Relaxed structures from a DFT study of interstitial Ti in BN (F-43m)

They can include metastable forms and reference structures, such as a clean host or a free molecule. Learned potentials proposed many of the starting structures, and made any amorphous part.

A periodic cell (B64N64Ti, charge +3, net moment 1 μB), relaxed in r2SCAN:
129
Lattice="-7.2194 0 7.2194 0 7.2194 7.2194 -7.2194 7.2194 0" pbc="T T T"
B -3.623 5.419 1.8
B -5.419 7.218 1.8
N -2.727 2.74 2.692
N -4.531 4.515 2.695
N -6.325 6.307 2.697
N -8.147 8.095 2.718
B -9.369 7.489 3.31
B -1.825 1.99 3.628
B -3.641 3.639 3.605
B -0.027 3.61 3.597
B -8.926 5.296 3.631
B -5.417 5.405 3.61
B -1.825 5.425 3.601
B -7.153 7.171 3.642
B -3.62 7.219 3.603
N -4.533 2.709 4.495
N -6.319 4.502 4.511
N -2.728 4.517 4.502
N -8.093 6.28 4.531
N -4.525 6.315 4.504
N -9.89 8.092 4.519
N -6.325 8.116 4.505
N -8.135 9.944 4.509
B -3.677 1.811 5.417
B -5.43 3.611 5.417
B -1.84 3.622 5.412
B -7.195 5.381 5.44
B -3.627 5.418 5.403
B -0.043 5.412 5.42
B -5.414 7.212 5.412
B -7.232 9.011 5.41
B -5.43 10.804 5.422
B -9.002 7.172 5.481
N -6.326 2.707 6.315
N -8.123 4.504 6.321
N -4.524 4.513 6.315
N -9.937 6.303 6.326
N -6.316 6.312 6.322
N -2.723 6.316 6.302
N -11.753 8.115 6.314
N -8.139 8.11 6.307
N -4.525 8.123 6.304
N -9.955 9.907 6.289
N -6.342 9.917 6.3
N -8.151 11.719 6.302
B -5.43 1.811 7.219
B -7.224 3.61 7.213
B -3.634 3.587 7.194
B -9.028 5.404 7.23
B -5.435 5.401 7.209
B -1.816 5.399 7.172
B -10.845 7.215 7.228
B -7.249 7.212 7.201
B -3.618 7.229 7.18
B -9.052 9.013 7.213
B -5.431 9.039 7.187
B -7.242 10.821 7.208
B -3.62 10.83 7.209
B -5.433 12.624 7.224
N -8.133 2.709 8.115
N -9.937 4.515 8.114
N -6.321 4.517 8.124
N -11.75 6.315 8.113
N -8.13 6.316 8.12
N -4.505 6.342 8.136
N -13.557 8.124 8.12
N -9.944 8.118 8.115
N -6.382 8.143 8.063
N -2.712 8.117 8.085
N -11.745 9.93 8.12
N -8.151 9.922 8.101
N -4.522 9.957 8.075
N -9.93 11.706 8.088
N -6.332 11.723 8.107
N -8.09 13.512 8.051
B -1.744 7.179 8.802
B -3.62 5.315 8.919
B -5.539 7.295 8.919
B -7.2 1.849 8.973
B -9.031 3.64 9.005
B -5.434 3.606 9.009
B -7.236 5.413 9.014
B -9.042 7.219 9.023
B -10.841 9.018 9.023
B -7.265 9.04 9.015
B -3.637 9.092 8.965
B -9.028 10.8 9.018
B -5.435 10.84 9.009
B -7.208 12.608 9.011
N -4.698 8.367 9.749
N -9.657 13.424 9.834
N -8.132 4.521 9.916
N -9.942 6.318 9.918
N -6.319 6.34 9.938
N -11.745 8.12 9.918
N -8.14 8.125 9.919
N -13.553 9.926 9.918
N -9.939 9.925 9.921
N -6.368 9.959 9.913
N -8.096 11.687 9.916
N -11.721 11.76 9.944
Ti -4.074 6.878 10.463
B -7.25 7.236 10.835
B -12.635 9.018 10.82
B -9.038 9.021 10.828
B -5.491 9.098 10.81
B -10.823 10.813 10.838
B -7.224 10.816 10.826
B -12.741 12.548 10.908
N -8.139 6.319 11.723
N -9.94 8.121 11.722
N -6.329 8.122 11.721
N -11.744 9.926 11.721
N -8.131 9.924 11.727
N -13.599 11.683 11.741
N -9.928 11.726 11.728
N -11.91 13.371 11.963
B -9.039 7.225 12.619
B -10.835 9.023 12.621
B -7.232 9.03 12.63
B -9.022 10.815 12.64
B -10.845 12.583 12.699
B -12.7 14.428 12.697
N -8.131 8.126 13.521
N -9.933 9.926 13.525
N -11.745 11.695 13.557
N -13.584 13.531 13.556
B -7.222 7.221 14.41
B -9.024 9.038 14.403

A periodic cell (B64N64Ti, charge +1, net moment 1 μB), relaxed in r2SCAN with forces of up to 0.11 eV/Å left:
129
Lattice="-7.2194 0 7.2194 0 7.2194 7.2194 -7.2194 7.2194 0" pbc="T T T"
B -0.018 1.784 1.795
B -5.403 3.606 1.809
B -1.819 3.601 1.797
B -7.202 5.407 1.798
B -3.611 5.411 1.802
B -5.415 7.217 1.803
B -3.572 1.838 1.859
N -2.67 2.739 2.721
N -4.506 4.512 2.71
N -6.314 6.314 2.704
N -8.128 8.113 2.709
B -3.598 3.632 3.626
B -0.03 3.573 3.597
B -5.415 5.413 3.608
B -1.81 5.41 3.602
B -7.221 7.215 3.606
B -3.609 7.216 3.607
B -5.417 9.012 3.603
B -8.97 9.07 3.62
B -5.411 1.874 3.664
B -3.628 0.456 4.067
N -6.323 4.512 4.507
N -2.695 4.522 4.518
N -8.127 6.32 4.503
N -4.51 6.314 4.508
N -6.314 8.118 4.507
N -8.094 9.939 4.518
N -4.51 2.769 4.571
N -9.763 8.256 4.646
B -5.425 3.626 5.426
B -7.237 5.404 5.394
B -3.606 5.417 5.41
B -10.791 5.47 5.449
B -5.417 7.212 5.403
B -7.193 9.029 5.419
B -3.609 9.019 5.41
B -9.001 10.847 5.417
B -8.97 7.229 5.461
B -12.63 7.273 5.486
B -10.82 9.12 5.512
N -6.33 2.7 6.308
N -8.14 4.502 6.298
N -4.513 4.502 6.305
N -9.888 6.331 6.349
N -6.335 6.303 6.29
N -2.698 6.314 6.309
N -8.094 8.13 6.329
N -4.513 8.117 6.309
N -6.293 9.929 6.318
N -9.897 9.957 6.346
N -8.095 11.737 6.308
N -11.73 8.183 6.379
B -5.425 1.815 7.238
B -7.248 3.58 7.191
B -12.622 5.418 7.216
B -9.038 5.406 7.212
B -5.445 5.362 7.157
B -10.817 7.235 7.243
B -7.251 7.206 7.182
B -3.609 7.224 7.195
B -9.001 9.027 7.239
B -5.396 9.025 7.217
B -1.82 9.013 7.218
B -10.826 10.812 7.203
B -7.192 10.831 7.222
B -3.611 10.826 7.216
B -8.983 12.637 7.189
N -4.535 6.256 8.011
N -8.14 2.689 8.11
N -9.937 4.505 8.113
N -6.349 4.469 8.077
N -11.726 6.321 8.121
N -8.156 6.298 8.089
N -13.542 8.117 8.12
N -9.914 8.13 8.131
N -6.356 8.13 8.076
N -2.724 8.105 8.135
N -11.732 9.916 8.11
N -8.094 9.919 8.126
N -4.506 9.914 8.137
N -9.871 11.67 8.058
N -6.298 11.729 8.118
N -8.095 13.53 8.096
B -5.703 7.046 8.753
B -7.32 5.338 8.947
B -10.72 12.477 8.872
B -5.445 3.546 8.972
B -9.029 7.211 9.02
B -10.825 9.019 9.027
B -7.211 9.022 9.035
B -8.983 10.798 9.028
B -9.008 14.417 9.005
N -6.476 6.209 9.814
N -9.817 13.434 9.826
N -8.156 4.481 9.907
N -9.926 6.314 9.922
N -11.729 8.119 9.922
N -8.116 8.114 9.921
N -13.554 9.9 9.91
N -9.917 9.92 9.922
N -6.304 9.923 9.931
N -11.754 11.618 9.861
N -8.095 11.706 9.919
Ti -4.5 6.447 10.064
N -4.342 8.343 10.164
B -5.7 5.143 10.656
B -7.247 7.219 10.83
B -9.023 9.019 10.83
B -10.828 10.803 10.835
B -7.213 10.821 10.827
B -9.009 12.614 10.807
N -8.116 6.313 11.722
N -9.926 8.117 11.725
N -6.312 8.119 11.727
N -11.732 9.919 11.725
N -8.128 9.922 11.724
N -13.576 11.686 11.738
N -9.944 11.746 11.713
N -11.557 13.783 11.957
B -7.21 5.424 12.631
B -9.023 7.219 12.629
B -7.232 9.021 12.631
B -12.616 10.827 12.634
B -9.039 10.827 12.623
N -8.128 8.115 13.53
N -9.937 9.92 13.528
N -11.725 11.749 13.522
N -13.524 13.541 13.531
B -14.433 14.436 14.432

A periodic cell (B64N64Ti, charge +1, net moment 1 μB), relaxed in r2SCAN:
129
Lattice="-7.2194 0 7.2194 0 7.2194 7.2194 -7.2194 7.2194 0" pbc="T T T"
B -1.81 1.808 0.003
B -5.686 6.933 1.631
B -0.026 1.806 1.81
B -1.81 3.611 1.806
B -3.609 5.387 1.806
N -2.712 2.708 2.701
N -4.516 4.518 2.698
N -6.362 6.277 2.714
N -8.129 8.121 2.7
B -5.413 1.809 3.606
B -1.81 1.805 3.605
B -7.201 3.633 3.612
B -3.61 3.611 3.605
B -9.02 5.441 3.614
B -5.405 5.424 3.607
B -1.808 5.402 3.607
B -7.222 7.237 3.61
B -7.221 10.814 3.599
B -3.555 7.224 3.68
N -4.515 2.716 4.505
N -6.312 4.539 4.503
N -2.714 4.506 4.506
N -8.119 6.341 4.513
N -4.507 6.33 4.507
N -9.932 8.121 4.504
N -6.299 8.128 4.497
N -8.128 9.917 4.504
B -3.605 1.806 5.39
B -9.021 3.633 5.434
B -5.412 3.651 5.384
B -7.217 5.442 5.417
B -3.613 5.421 5.407
B -0.03 5.385 5.386
B -9.023 7.237 5.412
B -5.411 7.231 5.411
B -1.795 7.209 5.433
B -7.223 9.023 5.411
B -9.036 10.814 5.413
B -5.423 10.815 5.407
N -11.791 8.099 6.207
N -6.379 2.763 6.254
N -8.129 4.54 6.321
N -4.519 4.539 6.291
N -9.918 6.278 6.271
N -6.319 6.336 6.314
N -2.712 6.311 6.315
N -8.134 8.128 6.332
N -4.508 8.128 6.316
N -9.944 9.91 6.33
N -6.324 9.916 6.308
N -8.14 11.713 6.305
B -11.002 6.93 6.95
B -5.571 1.915 7.067
B -5.49 12.533 7.143
B -3.631 3.626 7.2
B -7.25 3.651 7.224
B -9.026 5.423 7.231
B -5.422 5.432 7.213
B -1.826 5.397 7.21
B -7.223 7.232 7.224
B -3.612 7.219 7.218
B -0.064 7.189 7.167
B -5.418 9.023 7.216
B -7.228 10.815 7.211
B -3.618 10.824 7.215
B -8.992 9.062 7.274
N -11.838 6.157 8.009
N -11.832 10.037 8.023
N -8.128 2.717 8.117
N -9.934 4.517 8.116
N -6.342 4.539 8.114
N -8.125 6.33 8.126
N -4.515 6.32 8.118
N -13.65 8.099 8.055
N -6.317 8.128 8.125
N -2.71 8.124 8.117
N -4.515 9.927 8.117
N -8.09 9.963 8.135
N -9.935 11.726 8.123
N -6.348 11.697 8.102
N -8.148 13.518 8.105
Ti -11.605 8.134 8.259
N -9.708 8.291 8.358
B -5.434 3.626 9.002
B -7.227 5.421 9.022
B -3.614 5.414 9.02
B -5.417 7.219 9.022
B -1.816 7.217 9.017
B -7.197 9.037 9.04
B -3.613 9.025 9.021
B -5.419 10.824 9.016
B -8.979 10.884 9.035
B -7.256 12.603 9.011
B -8.955 7.223 9.078
B -10.374 9.006 9.481
N -8.126 4.506 9.919
N -9.929 6.321 9.922
N -6.317 6.311 9.921
N -4.515 8.124 9.923
N -13.521 9.91 9.908
N -6.307 9.939 9.933
N -11.729 11.727 9.917
N -8.109 11.759 9.932
N -9.93 13.54 9.922
N -8.06 8.124 9.986
N -9.793 10.09 10.06
N -11.485 8.297 10.152
B -5.425 5.397 10.809
B -7.203 7.209 10.84
B -3.617 7.217 10.817
B -8.928 9.034 10.927
B -12.578 9.062 10.863
B -10.819 10.883 10.875
N -8.129 6.303 11.723
N -6.327 8.121 11.72
N -13.547 11.713 11.712
N -9.919 11.76 11.743
N -11.746 13.518 11.704
N -9.865 8.124 11.794
N -11.717 9.965 11.764
N -8.091 9.956 11.761
B -5.467 7.189 12.572
B -7.236 9.028 12.618
B -10.842 12.602 12.597
B -10.813 9.036 12.657
N -8.133 8.121 13.524
N -9.919 9.94 13.545
N -11.75 11.697 13.504
N -13.579 13.504 13.491

A periodic cell (B64N64Ti, charge -1, net moment 1 μB), relaxed in r2SCAN:
129
Lattice="-7.2194 0 7.2194 0 7.2194 7.2194 -7.2194 7.2194 0" pbc="T T T"
B -5.695 6.984 1.629
B -0.02 1.794 1.8
B -3.62 5.411 1.797
N -2.713 2.709 2.7
N -4.517 4.519 2.7
N -6.368 6.276 2.717
N -8.133 8.119 2.703
B -5.417 1.809 3.609
B -1.809 1.8 3.606
B -7.21 3.632 3.613
B -3.614 3.615 3.605
B -9.022 5.434 3.613
B -5.411 5.431 3.603
B -1.807 5.401 3.607
B -7.217 7.228 3.607
B -7.211 10.805 3.595
B -3.552 7.221 3.684
N -4.518 2.719 4.501
N -6.318 4.539 4.5
N -2.712 4.501 4.51
N -8.122 6.337 4.512
N -4.507 6.318 4.515
N -9.93 8.12 4.5
N -6.299 8.122 4.498
N -8.126 9.912 4.505
B -3.614 1.796 5.395
B -9.022 3.631 5.426
B -5.421 3.649 5.384
B -7.222 5.439 5.413
B -3.617 5.42 5.406
B -0.021 5.389 5.393
B -9.028 7.229 5.419
B -5.41 7.226 5.406
B -1.791 7.213 5.436
B -7.221 9.016 5.413
B -9.039 10.806 5.423
B -5.414 10.816 5.407
N -6.388 2.76 6.246
N -11.794 8.094 6.176
N -8.133 4.539 6.316
N -4.521 4.549 6.28
N -9.918 6.278 6.265
N -6.322 6.335 6.311
N -2.711 6.309 6.317
N -8.134 8.123 6.333
N -4.508 8.126 6.316
N -9.948 9.906 6.335
N -6.322 9.915 6.31
N -8.138 11.711 6.309
B -11.003 6.987 6.949
B -5.531 1.959 7.092
B -9.026 1.809 7.218
B -7.251 3.649 7.214
B -3.646 3.631 7.202
B -9.031 5.432 7.225
B -5.426 5.43 7.208
B -1.827 5.396 7.216
B -7.228 7.227 7.225
B -3.611 7.217 7.216
B -0.052 7.2 7.174
B -5.418 9.023 7.216
B -7.228 10.816 7.22
B -3.617 10.831 7.214
B -5.469 12.56 7.165
B -9.005 9.041 7.303
N -11.827 6.164 8.026
N -11.874 10.101 7.972
N -8.132 2.719 8.115
N -9.933 4.519 8.115
N -6.352 4.549 8.112
N -8.117 6.319 8.126
N -4.516 6.32 8.116
N -13.678 8.09 8.057
N -6.316 8.126 8.124
N -2.711 8.124 8.117
N -4.515 9.928 8.118
N -8.089 9.964 8.139
N -9.937 11.73 8.121
N -6.346 11.699 8.106
N -8.154 13.516 8.106
Ti -11.613 8.174 8.247
N -9.663 8.266 8.389
B -9.029 3.615 9.021
B -5.429 3.628 8.985
B -7.229 5.42 9.017
B -3.615 5.408 9.019
B -5.419 7.217 9.023
B -1.814 7.213 9.017
B -7.202 9.033 9.047
B -3.613 9.026 9.021
B -5.421 10.831 9.018
B -8.997 10.873 9.043
B -7.249 12.612 9.019
B -8.951 7.223 9.08
B -10.385 8.942 9.468
N -8.122 4.5 9.92
N -9.918 6.308 9.934
N -6.315 6.309 9.921
N -4.516 8.124 9.921
N -13.515 9.903 9.901
N -6.307 9.941 9.933
N -11.73 11.728 9.915
N -8.116 11.755 9.931
N -9.932 13.539 9.921
N -8.043 8.12 9.994
N -9.804 10.08 10.05
N -11.461 8.262 10.189
B -5.418 5.396 10.808
B -7.199 7.213 10.843
B -3.618 7.214 10.82
B -12.552 9.037 10.848
B -8.954 9.041 10.901
B -10.811 10.872 10.859
N -8.124 6.3 11.728
N -6.329 8.121 11.716
N -13.543 11.71 11.713
N -9.921 11.756 11.739
N -11.745 13.517 11.698
N -9.858 8.119 11.809
N -11.714 9.963 11.762
N -8.095 9.954 11.757
B -5.46 7.201 12.583
B -7.238 9.031 12.617
B -10.835 12.613 12.606
B -10.808 9.033 12.652
N -8.135 8.121 13.523
N -9.919 9.94 13.546
N -11.746 11.699 13.506
N -13.577 13.506 13.494
